Relaxed structures: Sr3LaTaAl3O12

A uniaxial stress strained Sr3LaTaAl3O12 along [100]. Positive strain is tensile. Indices refer to the conventional cell of the ordered crystal (Amm2). On the tetragonal axes of the simpler crystal in which Sr and La aren't told apart, [100] is of the type <001>. The atoms and the rest of the lattice relaxed, so that the only stress is the imposed one.

Sr3LaTaAl3O12 (Amm2), relaxed in PBEsol (VASP):
{"group": "Amm2", "cell": {"a": 3.879, "b": 10.831, "c": 10.867}, "sites": [["Al", "2b", 0.5, 0, 0.5021], ["Al", "4e", 0.5, 0.25, 0.7491], ["La", "2a", 0, 0, 0.2637], ["O", "2a", 0, 0, 0.0033], ["O", "2a", 0, 0, 0.4952], ["O", "4d", 0, 0.2432, 0.2507], ["O", "4e", 0.5, 0.1206, 0.3718], ["O", "4e", 0.5, 0.1241, 0.1294], ["O", "4e", 0.5, 0.1258, 0.6242], ["O", "4e", 0.5, 0.1287, 0.8729], ["Sr", "2a", 0, 0, 0.7358], ["Sr", "4d", 0, 0.2393, 0.5007], ["Ta", "2b", 0.5, 0, 0.9969]]}

Sr3LaTaAl3O12 (Amm2), -1.6% uniaxial strain along [100], relaxed in PBEsol (VASP):
{"group": "Amm2", "cell": {"a": 3.817, "b": 10.879, "c": 10.916}, "sites": [["Al", "2b", 0.5, 0, 0.502], ["Al", "4e", 0.5, 0.2498, 0.7489], ["La", "2a", 0, 0, 0.2626], ["O", "2a", 0, 0, 0.0058], ["O", "2a", 0, 0, 0.4955], ["O", "4d", 0, 0.2439, 0.2508], ["O", "4e", 0.5, 0.1208, 0.3716], ["O", "4e", 0.5, 0.124, 0.1293], ["O", "4e", 0.5, 0.1258, 0.6241], ["O", "4e", 0.5, 0.1282, 0.8731], ["Sr", "2a", 0, 0, 0.7356], ["Sr", "4d", 0, 0.2393, 0.5005], ["Ta", "2b", 0.5, 0, 0.9966]]}

Sr3LaTaAl3O12 (Amm2), -0.8% uniaxial strain along [100], relaxed in PBEsol (VASP):
{"group": "Amm2", "cell": {"a": 3.848, "b": 10.854, "c": 10.891}, "sites": [["Al", "2b", 0.5, 0, 0.5021], ["Al", "4e", 0.5, 0.2499, 0.749], ["La", "2a", 0, 0, 0.2632], ["O", "2a", 0, 0, 0.0043], ["O", "2a", 0, 0, 0.4954], ["O", "4d", 0, 0.2435, 0.2507], ["O", "4e", 0.5, 0.1206, 0.3717], ["O", "4e", 0.5, 0.124, 0.1293], ["O", "4e", 0.5, 0.1258, 0.6242], ["O", "4e", 0.5, 0.1285, 0.873], ["Sr", "2a", 0, 0, 0.7357], ["Sr", "4d", 0, 0.2393, 0.5006], ["Ta", "2b", 0.5, 0, 0.9968]]}

Sr3LaTaAl3O12 (Amm2), +0.8% uniaxial strain along [100], relaxed in PBEsol (VASP):
{"group": "Amm2", "cell": {"a": 3.91, "b": 10.807, "c": 10.844}, "sites": [["Al", "2b", 0.5, 0, 0.5021], ["Al", "4e", 0.5, 0.2499, 0.2491], ["La", "2a", 0, 0, 0.2642], ["O", "2a", 0, 0, 0.0026], ["O", "2a", 0, 0, 0.4951], ["O", "4d", 0, 0.2429, 0.2507], ["O", "4e", 0.5, 0.1205, 0.3718], ["O", "4e", 0.5, 0.1242, 0.1294], ["O", "4e", 0.5, 0.1258, 0.6242], ["O", "4e", 0.5, 0.1289, 0.8728], ["Sr", "2a", 0, 0, 0.7359], ["Sr", "4d", 0, 0.2394, 0.5008], ["Ta", "2b", 0.5, 0, 0.997]]}

Sr3LaTaAl3O12 (Amm2), +1.6% uniaxial strain along [100], relaxed in PBEsol (VASP):
{"group": "Amm2", "cell": {"a": 3.941, "b": 10.785, "c": 10.822}, "sites": [["Al", "2b", 0.5, 0, 0.5021], ["Al", "4e", 0.5, 0.2498, 0.2492], ["La", "2a", 0, 0, 0.2646], ["O", "2a", 0, 0, 0.0022], ["O", "2a", 0, 0, 0.495], ["O", "4d", 0, 0.2426, 0.2506], ["O", "4e", 0.5, 0.1204, 0.3718], ["O", "4e", 0.5, 0.1244, 0.1294], ["O", "4e", 0.5, 0.1258, 0.6242], ["O", "4e", 0.5, 0.129, 0.8727], ["Sr", "2a", 0, 0, 0.7358], ["Sr", "4d", 0, 0.2394, 0.501], ["Ta", "2b", 0.5, 0, 0.9971]]}

Sr3LaTaAl3O12 (Amm2), +1.6% uniaxial strain along [100], other dimensions held, relaxed in PBEsol (VASP):
{"group": "Amm2", "cell": {"a": 3.941, "b": 10.831, "c": 10.867}, "sites": [["Al", "2b", 0.5, 0, 0.502], ["Al", "4e", 0.5, 0.2498, 0.2492], ["La", "2a", 0, 0, 0.2647], ["O", "2a", 0, 0, 0.0023], ["O", "2a", 0, 0, 0.4949], ["O", "4d", 0, 0.2425, 0.2507], ["O", "4e", 0.5, 0.1203, 0.3717], ["O", "4e", 0.5, 0.1242, 0.1292], ["O", "4e", 0.5, 0.1258, 0.6242], ["O", "4e", 0.5, 0.1288, 0.8729], ["Sr", "2a", 0, 0, 0.7357], ["Sr", "4d", 0, 0.2393, 0.501], ["Ta", "2b", 0.5, 0, 0.9972]]}
